Crystal record: MnNiP2O8 (P21/m)

The starting structure is Materials Project mp-775200.

VASP relaxed the atoms and the lattice in PBE+U, with PBE PAW potentials (O, P, Mn_pv, Ni_pv), a 520 eV cutoff, Gaussian smearing of 0.05 eV, U = 3.9 eV on Mn d, U = 6.2 eV on Ni d and 5×4×2 k-points along the computed cell's own vectors. r2SCAN was run once at that geometry, with no U, from the same starting spins. The spins are collinear and spin–orbit coupling is left out, so no moment has an orbital part. An atom's moment is the part within a sphere round it, so the atoms' moments needn't add up to the cell's. In a test, such moments on V to Ni lay typically 0.2 to 0.4 μB from measured ordered moments. In a test, a search of spin orders like the one below ended with antiparallel spins for three in four known antiferromagnets, and with parallel ones for seven in eight ferromagnets.

Computing times, on virtual CPUs of a shared Intel Xeon server
Method | k-points | Work | Runs | Total CPU time
PBE+U (VASP) | 5×4×2 | 1 cell of 24 atoms, relaxed | 8 | 3.4 h
r2SCAN (VASP) | 5×4×2 | 1 cell of 24 atoms, fixed geometry | 1 | 71 min
A total includes any relaxation, mostly from another method's geometry, and further runs for band edges, spin states, other properties or references, whose cells and meshes can differ.

The PBE+U formation energy is against the pure elements, each relaxed by the same method but with no U on Mn or Ni. It includes the fitted corrections of Wang et al. (2021) that the Materials Project uses: −0.687 eV for each O, −1.668 eV for each Mn and −2.541 eV for each Ni. In a test on known compounds, such values lay typically 0.05 eV per atom from measured enthalpies, and over 0.18 in one case of ten. It doesn't show whether the crystal is stable against other compounds.

The crystal is monoclinic, P21/m (No. 11), with a = 4.765 Å, b = 5.750 Å, c = 9.829 Å, β = 90.6°. These and the sites are of the conventional cell, and the computed one has 24 atoms.

Element | Site | Position | Spin moment in PBE+U (μB) | Spin moment in r2SCAN (μB)
O | 2e | 0.3456, 3/4, 0.0560 | −0.05 | −0.01
O | 2e | 0.2946, 1/4, 0.1257 | −0.03 | 0.01
O | 2e | 0.2183, 1/4, 0.6001 | 0.01 | 0.03
O | 2e | 0.8150, 1/4, 0.4332 | −0.02 | 0.03
O | 4f | 0.7745, 0.0459, 0.1713 | −0.07 | −0.02
O | 4f | 0.2449, 0.5386, 0.3393 | −0.03 | 0.03
P | 2e | 0.6109, 1/4, 0.0954 | 0.02 | 0.02
P | 2e | 0.0962, 3/4, 0.4142 | 0.01 | 0.01
Mn | 2e | 0.0480, 1/4, 0.2773 | 3.41 | 3.12
Ni | 2e | 0.4455, 1/4, 0.7672 | 1.79 | 1.65

Net spin moment of the 24-atom cell: PBE+U gives 10.00 μB, r2SCAN gives 10.00 μB
Formation energy: PBE+U gives −2.213 eV/atom
Volume: PBE+U gives 11.22 Å³ per atom

In PBE+U the state given has parallel spins, and a gap at the computed k-points. Its spins started with sizes of 5 μB on Mn and 3 μB on Ni. The crystal was first relaxed from a start with parallel spins, and two other patterns of signs were then tried at that geometry. The first state is the one given. The nearest other had antiparallel spins that cancel, and lay within 1 meV per atom of Mn or Ni of it, above or below. So small a difference leaves the true order open. The relaxation kept the symmetry of the atoms and their starting spins. Any distortions of under 0.02 Å were then averaged out.